Relaxed structures: CdZn4S5

Films of CdZn4S5 were cut with (010) or (100) faces. Each has the bulk's composition, and bare surfaces. Indices refer to the conventional cell of the ordered crystal (Imm2). On the cubic axes of the simpler crystal in which Zn and Cd aren't told apart, (010) is of the type {110} and (100) is of the type {110}. The in-plane lattice was held at the bulk's, and all atoms relaxed.

CdZn4S5 (Imm2), relaxed in PBEsol:
{"group": "Imm2", "cell": {"a": 3.838, "b": 19.294, "c": 5.454}, "sites": [["Cd", "2a", 0, 0, 0.0039], ["S", "2b", 0, 0.5, 0.2118], ["S", "4d", 0, 0.1077, 0.2595], ["S", "4d", 0, 0.2998, 0.2571], ["Zn", "4d", 0, 0.2031, 0.0008], ["Zn", "4d", 0, 0.396, 0.9997]]}

CdZn4S5 (Imm2), relaxed in r2SCAN:
{"group": "Imm2", "cell": {"a": 3.863, "b": 19.432, "c": 5.491}, "sites": [["Cd", "2a", 0, 0, 0.9961], ["S", "2b", 0, 0.5, 0.7895], ["S", "4d", 0, 0.1079, 0.7403], ["S", "4d", 0, 0.2998, 0.7428], ["Zn", "4d", 0, 0.2032, 0.9989], ["Zn", "4d", 0, 0.3959, 0.0003]]}

CdZn4S5 (Imm2), relaxed in r2SCAN+D4:
{"group": "Imm2", "cell": {"a": 3.847, "b": 19.362, "c": 5.47}, "sites": [["Cd", "2a", 0, 0, 0.0044], ["S", "2b", 0, 0.5, 0.2103], ["S", "4d", 0, 0.108, 0.2597], ["S", "4d", 0, 0.2998, 0.2573], ["Zn", "4d", 0, 0.2032, 0.0009], ["Zn", "4d", 0, 0.3959, 0.9998]]}

The (010) surface of CdZn4S5 (Imm2), 9.6 Å film, relaxed in HSE06:
10
Lattice="5.5203 0 0 0 3.8881 0 0 0 20.8373" pbc="T T F"
S 4.09 0 6.424
Zn 3.025 1.944 6.901
Zn 5.426 0 8.33
S 1.237 1.944 8.33
S 4.278 0 10.419
Cd 2.668 1.944 10.419
Zn 5.426 0 12.508
S 1.237 1.944 12.508
Zn 3.025 1.944 13.936
S 4.09 0 14.414

The (010) surface of CdZn4S5 (Imm2), 9.6 Å film, relaxed in PBEsol:
10
Lattice="5.4544 0 0 0 3.8378 0 0 0 20.8373" pbc="T T F"
S 4.052 0 6.452
Zn 3.005 1.919 6.974
Zn 5.35 0 8.354
S 1.21 1.919 8.35
S 4.232 0 10.419
Cd 2.625 1.919 10.419
Zn 5.35 0 12.483
S 1.21 1.919 12.487
Zn 3.005 1.919 13.863
S 4.052 0 14.385

The (010) surface of CdZn4S5 (Imm2), 9.6 Å film, relaxed in r2SCAN:
10
Lattice="5.4908 0 0 0 3.8627 0 0 0 20.8373" pbc="T T F"
S 4.07 0 6.438
Zn 3.018 1.931 6.934
Zn 5.392 0 8.337
S 1.223 1.931 8.327
S 4.268 0 10.419
Cd 2.644 1.931 10.419
Zn 5.392 0 12.5
S 1.223 1.931 12.51
Zn 3.018 1.931 13.903
S 4.07 0 14.399

The (010) surface of CdZn4S5 (Imm2), 9.6 Å film, relaxed in r2SCAN+D4:
10
Lattice="5.4702 0 0 0 3.8474 0 0 0 20.8373" pbc="T T F"
S 4.06 0 6.438
Zn 3.006 1.924 6.939
Zn 5.369 0 8.342
S 1.218 1.924 8.332
S 4.253 0 10.419
Cd 2.63 1.924 10.419
Zn 5.369 0 12.495
S 1.218 1.924 12.505
Zn 3.006 1.924 13.898
S 4.06 0 14.399

The (100) surface of CdZn4S5 (Imm2), 7.7 Å film, relaxed in HSE06:
40
Lattice="5.5203 0 0 0 19.5309 0 0 0 18.7569" pbc="T T F"
S 1.634 0 6.27
S 1.363 7.63 6.265
S 1.363 11.901 6.265
S 1.397 3.846 6.418
S 1.397 15.684 6.418
Cd 2.494 9.765 6.731
Zn 2.485 5.774 6.925
Zn 2.485 13.757 6.925
Zn 2.537 1.963 6.969
Zn 2.537 17.568 6.969
Zn 0.097 7.749 8.201
Zn 0.097 11.782 8.201
Cd 0.14 0 8.286
Zn 0.082 3.933 8.325
S 4.401 9.765 8.338
Zn 0.082 15.598 8.325
S 4.211 5.85 8.434
S 4.211 13.68 8.434
S 4.196 2.054 8.546
S 4.196 17.477 8.546
S 1.436 7.711 10.211
S 1.436 11.82 10.211
S 1.451 3.915 10.322
S 1.451 15.616 10.322
S 1.641 0 10.419
Zn 2.842 5.832 10.432
Zn 2.842 13.699 10.432
Cd 2.9 9.765 10.471
Zn 2.857 2.017 10.556
Zn 2.857 17.514 10.556
Zn 5.245 3.992 11.832
Zn 5.297 7.803 11.788
Zn 5.297 11.728 11.788
Zn 5.245 15.539 11.832
Cd 5.255 0 12.026
S 4.157 5.919 12.338
S 4.157 13.612 12.338
S 4.123 2.135 12.492
S 4.394 9.765 12.487
S 4.123 17.395 12.492

The (100) surface of CdZn4S5 (Imm2), 7.7 Å film, relaxed in PBEsol:
40
Lattice="5.4544 0 0 0 19.2939 0 0 0 18.7569" pbc="T T F"
S 1.617 0 6.271
S 1.335 7.529 6.284
S 1.335 11.765 6.284
S 1.37 3.797 6.436
S 1.37 15.497 6.436
Cd 2.443 9.647 6.809
Zn 2.491 1.935 7.022
Zn 2.441 5.7 6.984
Zn 2.441 13.593 6.984
Zn 2.491 17.359 7.022
Zn 0.109 7.651 8.218
Zn 0.109 11.643 8.218
Cd 0.156 0 8.29
Zn 0.093 3.889 8.34
Zn 0.093 15.405 8.34
S 4.368 9.647 8.36
S 4.169 5.78 8.452
S 4.169 13.514 8.452
S 4.153 2.033 8.559
S 4.153 17.261 8.559
S 1.426 7.614 10.198
S 1.426 11.68 10.198
S 1.441 3.867 10.305
S 1.441 15.427 10.305
S 1.641 0 10.397
Zn 2.82 5.758 10.417
Zn 2.82 13.536 10.417
Zn 2.836 1.996 10.539
Cd 2.883 9.647 10.467
Zn 2.836 17.298 10.539
Zn 5.218 7.712 11.735
Zn 5.218 11.582 11.735
Zn 5.168 3.947 11.773
Zn 5.168 15.347 11.773
Cd 5.17 0 11.948
S 4.097 5.85 12.321
S 4.097 13.444 12.321
S 4.063 2.118 12.473
S 4.345 9.647 12.486
S 4.063 17.176 12.473

The (100) surface of CdZn4S5 (Imm2), 7.7 Å film, relaxed in r2SCAN:
40
Lattice="5.4908 0 0 0 19.4326 0 0 0 18.7569" pbc="T T F"
S 1.647 0 6.265
S 1.347 7.577 6.274
S 1.347 11.856 6.274
S 1.385 3.821 6.434
S 1.385 15.612 6.434
Cd 2.465 9.716 6.767
Zn 2.518 1.951 6.999
Zn 2.46 5.738 6.954
Zn 2.46 13.695 6.954
Zn 2.518 17.482 6.999
Zn 0.101 7.704 8.207
Zn 0.101 11.729 8.207
Cd 0.152 0 8.282
Zn 0.085 3.917 8.336
S 4.397 9.716 8.344
Zn 0.085 15.516 8.336
S 4.189 5.82 8.438
S 4.189 13.612 8.438
S 4.176 2.051 8.555
S 4.176 17.382 8.555
S 1.43 7.666 10.202
S 1.43 11.767 10.202
S 1.443 3.896 10.319
S 1.443 15.537 10.319
S 1.651 0 10.413
Zn 2.831 5.8 10.421
Zn 2.831 13.633 10.421
Zn 2.846 2.012 10.55
Cd 2.897 9.716 10.475
Zn 2.846 17.42 10.55
Zn 5.205 3.979 11.802
Zn 5.263 7.765 11.758
Zn 5.263 11.667 11.758
Zn 5.205 15.454 11.802
Cd 5.21 0 11.99
S 4.131 5.896 12.322
S 4.131 13.537 12.322
S 4.092 2.14 12.482
S 4.393 9.716 12.492
S 4.092 17.293 12.482

The (100) surface of CdZn4S5 (Imm2), 7.7 Å film, relaxed in r2SCAN+D4:
40
Lattice="5.4702 0 0 0 19.3621 0 0 0 18.7569" pbc="T T F"
S 1.642 0 6.263
S 1.337 7.549 6.271
S 1.337 11.813 6.271
S 1.375 3.806 6.434
S 1.375 15.556 6.434
Cd 2.457 9.681 6.772
Zn 2.511 1.944 7.004
Zn 2.451 5.717 6.957
Zn 2.451 13.645 6.957
Zn 2.511 17.418 7.004
Zn 0.102 7.676 8.206
Zn 0.102 11.686 8.206
Cd 0.155 0 8.281
Zn 0.087 3.903 8.339
S 4.38 9.681 8.349
Zn 0.087 15.459 8.339
S 4.173 5.8 8.442
S 4.173 13.563 8.442
S 4.161 2.043 8.562
S 4.161 17.319 8.562
S 1.426 7.638 10.195
S 1.426 11.724 10.195
S 1.438 3.881 10.315
S 1.438 15.481 10.315
S 1.645 0 10.408
Zn 2.822 5.778 10.418
Zn 2.822 13.584 10.418
Cd 2.89 9.681 10.476
Zn 2.837 2.005 10.551
Zn 2.837 17.357 10.551
Zn 5.186 3.964 11.8
Zn 5.246 7.737 11.753
Zn 5.246 11.625 11.753
Zn 5.186 15.398 11.8
Cd 5.192 0 11.985
S 4.111 5.875 12.323
S 4.111 13.487 12.323
S 4.072 2.132 12.486
S 4.377 9.681 12.494
S 4.072 17.23 12.486
